Relaxed structures: TiPtTe4

Hydrostatic pressure was applied to TiPtTe4. The atoms and the lattice relaxed at each pressure.

TiPtTe4 (P2/m), at 2 GPa, spin-polarized, relaxed in PBE+D3(BJ) (VASP):
{"group": "P2/m", "cell": {"a": 5.728, "b": 3.881, "c": 6.626, "beta": 90.76}, "sites": [["Pt", "1f", 0, 0.5, 0.5], ["Te", "2m", 0.2646, 0, 0.6631], ["Te", "2n", 0.2838, 0.5, 0.1673], ["Ti", "1a", 0, 0, 0]]}

TiPtTe4 (P2/m), at 4 GPa, spin-polarized, relaxed in PBE+D3(BJ) (VASP):
{"group": "P2/m", "cell": {"a": 5.681, "b": 3.851, "c": 6.539, "beta": 91.01}, "sites": [["Pt", "1f", 0, 0.5, 0.5], ["Te", "2m", 0.2688, 0, 0.6638], ["Te", "2n", 0.2879, 0.5, 0.1664], ["Ti", "1a", 0, 0, 0]]}

TiPtTe4 (P2/m), at 6 GPa, spin-polarized, relaxed in PBE+D3(BJ) (VASP):
{"group": "P2/m", "cell": {"a": 5.659, "b": 3.825, "c": 6.439, "beta": 91.34}, "sites": [["Pt", "1f", 0, 0.5, 0.5], ["Te", "2m", 0.2725, 0, 0.6643], ["Te", "2n", 0.2913, 0.5, 0.1655], ["Ti", "1a", 0, 0, 0]]}
